Relaxed structures: Mg3RhZn8

The amount of Sn in Mg3RhZn8 was varied, by putting it in place of one Zn atom (site 3 of 4) in cells of 48 and 12 atoms. In each cell the atoms and the lattice relaxed.

Mg3RhZn8 (R3m), relaxed in PBEsol:
{"group": "R3m", "cell": {"a": 5.018, "c": 24.55}, "sites": [["Mg", "3a", 0, 0, 0.4877], ["Mg", "3a", 0, 0, 0.8706], ["Mg", "3a", 0, 0, 0.9997], ["Rh", "3a", 0, 0, 0.3698], ["Zn", "3a", 0, 0, 0.1834], ["Zn", "3a", 0, 0, 0.6833], ["Zn", "9b", 0.0044, 0.5022, 0.9355], ["Zn", "9b", 0.1669, 0.3337, 0.7642]]}

Sn substituting for Zn (site 3 of 4) in Mg3RhZn8 (R3m), 3.12% Sn, relaxed in r2SCAN:
48
Lattice="-0.0302 5.8382 8.2467 -5.1014 2.9453 -8.2469 -5.0711 -2.893 8.2467" pbc="T T T"
Zn -5.093 2.94 -3.709
Zn -6.341 2.216 -1.601
Zn -3.836 2.215 -1.59
Zn -5.089 4.384 -1.601
Mg -7.538 4.352 -0.103
Mg -0.008 0.005 -0.005
Mg -5.09 0.078 -0.023
Mg -2.613 4.369 -0.023
Zn -7.642 1.454 0.396
Zn -2.551 1.473 0.425
Zn -5.08 5.891 0.396
Rh -5.093 2.94 0.918
Zn -3.812 0.744 2.424
Zn -1.27 0.733 2.415
Zn -8.91 0.779 2.413
Zn -6.356 0.757 2.413
Zn -7.523 2.889 2.408
Zn -2.55 2.929 2.424
Zn -6.264 5.071 2.408
Zn -3.834 5.126 2.413
Zn -5.13 7.327 2.413
Mg -5.062 2.922 3.843
Zn -7.617 4.398 4.527
Zn -5.087 0.037 4.554
Zn -2.576 4.387 4.554
Mg -7.634 1.483 5.049
Mg -5.101 5.87 5.049
Mg -2.556 1.476 5.056
Zn -6.39 3.689 6.524
Zn -8.904 3.709 6.631
Zn -7.665 5.857 6.631
Zn -6.336 -0.686 6.676
Zn -3.826 -0.702 6.653
Zn -5.08 1.462 6.703
Zn -3.807 3.669 6.703
Zn -1.306 3.665 6.653
Zn -2.574 5.83 6.676
Zn -5.357 3.093 8.588
Rh -5.081 0.025 9.17
Rh -7.652 4.418 9.171
Rh -2.562 4.388 9.17
Sn -3.822 2.207 10.537
Zn -6.479 2.272 10.669
Zn -5.207 4.475 10.669
Mg -5.113 -0.028 12.115
Mg -7.68 4.434 12.095
Mg -2.532 4.442 12.115
Mg -5.134 2.964 13.333

Sn substituting for Zn (site 3 of 4) in Mg3RhZn8 (R3m), 3.12% Sn, relaxed in PBEsol:
48
Lattice="-0.0309 5.8223 8.2167 -5.0792 2.9325 -8.2129 -5.0577 -2.8844 8.2167" pbc="T T T"
Zn -5.075 2.93 -3.691
Zn -6.307 2.195 -1.59
Zn -3.81 2.2 -1.591
Zn -5.054 4.364 -1.59
Mg -7.473 4.314 -0.114
Mg -0.004 0.002 -0.004
Mg -5.064 0.091 -0.016
Mg -2.611 4.34 -0.016
Zn -7.62 1.439 0.398
Zn -2.537 1.465 0.427
Zn -5.056 5.879 0.398
Rh -5.073 2.929 0.915
Zn -3.801 0.741 2.421
Zn -1.268 0.732 2.409
Zn -8.884 0.777 2.41
Zn -6.338 0.76 2.413
Zn -7.511 2.885 2.397
Zn -2.542 2.921 2.421
Zn -6.254 5.062 2.397
Zn -3.827 5.109 2.413
Zn -5.115 7.305 2.41
Mg -5.048 2.914 3.819
Zn -5.073 0.049 4.55
Zn -7.63 4.405 4.49
Zn -2.579 4.369 4.55
Mg -7.606 1.474 5.031
Mg -2.548 1.471 5.041
Mg -5.08 5.85 5.031
Zn -6.326 3.652 6.402
Zn -3.804 -0.713 6.618
Zn -8.845 3.684 6.619
Zn -1.285 3.651 6.618
Zn -7.612 5.818 6.619
Zn -6.306 -0.692 6.657
Zn -5.044 1.446 6.74
Zn -3.774 3.646 6.74
Zn -2.554 5.807 6.657
Zn -5.447 3.145 8.549
Rh -5.072 0.003 9.138
Rh -2.539 4.391 9.138
Rh -7.671 4.429 9.165
Sn -3.825 2.208 10.421
Zn -6.464 2.27 10.65
Zn -5.198 4.463 10.65
Mg -5.096 -0.02 12.067
Mg -7.662 4.423 12.067
Mg -2.531 4.424 12.067
Mg -5.114 2.953 13.28

Sn substituting for Zn (site 3 of 4) in Mg3RhZn8 (R3m), 12.5% Sn, relaxed in r2SCAN:
12
Lattice="2.5467 4.411 0 -2.5072 4.3882 0.4173 -0.6948 -2.5396 9.1082" pbc="T T T"
Zn 0.841 2.455 0.331
Sn 0.711 5.471 1.566
Rh -0.479 3.217 2.272
Zn -1.652 5.362 3.29
Zn -0.377 7.572 3.29
Mg -0.197 3.054 4.808
Zn -0.206 0.119 5.098
Mg -0.123 5.953 6.052
Zn -0.019 1.504 7.312
Zn 1.235 3.676 7.312
Zn -1.244 3.659 7.658
Mg -2.451 1.415 9.19

Sn substituting for Zn (site 3 of 4) in Mg3RhZn8 (R3m), 12.5% Sn, relaxed in PBEsol:
12
Lattice="2.5381 4.3961 0 -2.4987 4.3734 0.418 -0.6991 -2.5271 9.0443" pbc="T T T"
Zn 0.853 2.438 0.336
Sn 0.738 5.435 1.527
Rh -0.466 3.2 2.268
Zn -1.633 5.339 3.263
Zn -0.364 7.537 3.263
Mg -0.214 3.054 4.794
Zn -0.233 0.134 5.054
Mg -0.137 5.94 5.994
Zn -0.033 1.505 7.275
Zn 1.218 3.672 7.275
Zn -1.256 3.656 7.6
Mg -2.461 1.421 9.143
